Computed properties of HfGe2VO8 (C222)

HfGe2VO8 was modelled from HfZr2TiO8 (C222; itself made from TiO2 by substitution) by replacing Zr by Ge, then replacing Ti by V.

How was it computed?
Structure relaxed by PBE in the program VASP. Relaxed separately: the machine-learned potential MACE-MPA-0.

Computing times, on virtual CPUs of a shared server
Method | k-points | One run
PBE (VASP) | 7×7×6 | 3.8 min on 6 CPUs
MACE-MPA-0 | n/a | under 1 s on 1 CPU
One run is the wall time to compute the 12-atom cell from scratch, at fixed geometry with those k-points, plus any analysis of its bands, orbitals and charges, which differs between methods.

The density of states is a broadened average over interpolated bands, and can be 20% or more from the value at the Fermi level itself. The orbitals' densities at the program's own Fermi level add up to more than the PBE density of states. Two such values in three are over 10% too low, and some by half. PBE often misses the gap of magnetic compounds like this one. The spins were started parallel, and another order may lie lower.

Where are the atoms?
The crystal is orthorhombic (C222). Its primitive cell in POSCAR format:
HfGe2VO8
1.0
2.6866 -4.9202 0
2.6866 4.9202 0
0 0 5.3779
O V Ge Hf
8 1 2 1
Direct
0.7136 0.2864 0.5
0.1878 0.2998 0.7603
0.2864 0.7136 0.5
0.8122 0.7002 0.7603
0.2043 0.7957 0
0.7002 0.8122 0.2397
0.7957 0.2043 0
0.2998 0.1878 0.2397
0 0 0
0 0.5 0.7533
0.5 0 0.2467
0.5 0.5 0.5

What does the calculation predict?
Property | PBE | MACE-MPA-0
Formation energy (eV/atom) | −2.188 | n/a
Spin moment per atom (μB) | 0.08 | n/a
Volume per atom (Å³) | 11.85 | 11.97
Density of states within 0.4 eV of E_F (states/eV per atom) | 0.28 | n/a

It has no band gap in PBE, and the states at the Fermi level are mainly V d.

What is known of its stability?
At 0 K, MACE-MPA-0 finds almost no stiffness against one strain.